Relaxed structures: YPtSiGe

The Ge and Si atoms of YPtSiGe were arranged in different patterns on the sites that they share. All patterns used one cell of 16 atoms with 8 of these sites, and the atoms and the lattice relaxed.

YPtSiGe (C2/m), relaxed in r2SCAN (VASP):
{"group": "C2/m", "cell": {"a": 17.121, "b": 4.127, "c": 8.52, "beta": 90.01}, "sites": [["Ge", "4i", 0.0325, 0.5, 0.6322], ["Ge", "4i", 0.2454, 0.5, 0.3729], ["Pt", "4i", 0.1736, 0.5, 0.1179], ["Pt", "4i", 0.1751, 0.5, 0.6339], ["Si", "4i", 0.0358, 0.5, 0.1178], ["Si", "4i", 0.2497, 0.5, 0.8789], ["Y", "4i", 0.102, 0, 0.8756], ["Y", "4i", 0.1044, 0, 0.374]]}

YPtSiGe (C2/m), relaxed in PBEsol (VASP):
{"group": "C2/m", "cell": {"a": 17.025, "b": 4.082, "c": 8.507, "beta": 90.03}, "sites": [["Ge", "4i", 0.0319, 0.5, 0.632], ["Ge", "4i", 0.2449, 0.5, 0.3734], ["Pt", "4i", 0.1734, 0.5, 0.1181], ["Pt", "4i", 0.1742, 0.5, 0.6335], ["Si", "4i", 0.0357, 0.5, 0.118], ["Si", "4i", 0.2489, 0.5, 0.8782], ["Y", "4i", 0.102, 0, 0.8761], ["Y", "4i", 0.1044, 0, 0.3734]]}

YPtSiGe (Cm), relaxed in PBEsol (VASP):
{"group": "Cm", "cell": {"a": 17.041, "b": 4.084, "c": 8.494, "beta": 90.0}, "sites": [["Ge", "2a", 0.0348, 0.5, 0.1122], ["Ge", "2a", 0.2483, 0.5, 0.3699], ["Ge", "2a", 0.2494, 0.5, 0.8666], ["Ge", "2a", 0.4692, 0, 0.3743], ["Pt", "2a", 0.1738, 0.5, 0.619], ["Pt", "2a", 0.1775, 0.5, 0.1176], ["Pt", "2a", 0.3268, 0, 0.3689], ["Pt", "2a", 0.3299, 0, 0.8674], ["Si", "2a", 0.0367, 0.5, 0.6245], ["Si", "2a", 0.2539, 0, 0.6191], ["Si", "2a", 0.255, 0, 0.1173], ["Si", "2a", 0.4669, 0, 0.8623], ["Y", "2a", 0.1032, 0, 0.8667], ["Y", "2a", 0.1059, 0, 0.3697], ["Y", "2a", 0.397, 0.5, 0.1169], ["Y", "2a", 0.4, 0.5, 0.6198]]}

YPtSiGe (Amm2), relaxed in r2SCAN (VASP):
{"group": "Amm2", "cell": {"a": 8.437, "b": 4.104, "c": 17.381}, "sites": [["Ge", "2a", 0, 0, 0.5316], ["Ge", "2b", 0.5, 0, 0.2507], ["Ge", "4c", 0.2508, 0, 0.7467], ["Pt", "2a", 0, 0, 0.6728], ["Pt", "2b", 0.5, 0, 0.6651], ["Pt", "4c", 0.2441, 0, 0.3291], ["Si", "2a", 0, 0, 0.2502], ["Si", "2b", 0.5, 0, 0.5311], ["Si", "4c", 0.2551, 0, 0.4638], ["Y", "2a", 0, 0, 0.8963], ["Y", "2b", 0.5, 0, 0.8982], ["Y", "4c", 0.2514, 0, 0.0983]]}

YPtSiGe (Amm2), relaxed in PBEsol (VASP):
{"group": "Amm2", "cell": {"a": 8.419, "b": 4.054, "c": 17.311}, "sites": [["Ge", "2a", 0, 0, 0.5313], ["Ge", "2b", 0.5, 0, 0.2516], ["Ge", "4c", 0.2509, 0, 0.746], ["Pt", "2a", 0, 0, 0.6721], ["Pt", "2b", 0.5, 0, 0.6649], ["Pt", "4c", 0.2439, 0, 0.3295], ["Si", "2a", 0, 0, 0.2507], ["Si", "2b", 0.5, 0, 0.5308], ["Si", "4c", 0.2547, 0, 0.4642], ["Y", "2a", 0, 0, 0.8963], ["Y", "2b", 0.5, 0, 0.8987], ["Y", "4c", 0.2519, 0, 0.098]]}

YPtSiGe (Cmcm), relaxed in r2SCAN (VASP):
{"group": "Cmcm", "cell": {"a": 4.122, "b": 17.083, "c": 4.265}, "sites": [["Ge", "4c", 0, 0.4641, 0.75], ["Pt", "4c", 0, 0.3205, 0.75], ["Si", "4c", 0, 0.2524, 0.25], ["Y", "4c", 0, 0.1069, 0.75]]}

YPtSiGe (Cmcm), relaxed in PBEsol (VASP):
{"group": "Cmcm", "cell": {"a": 4.09, "b": 16.927, "c": 4.264}, "sites": [["Ge", "4c", 0, 0.4644, 0.75], ["Pt", "4c", 0, 0.3207, 0.75], ["Si", "4c", 0, 0.2529, 0.25], ["Y", "4c", 0, 0.1073, 0.75]]}
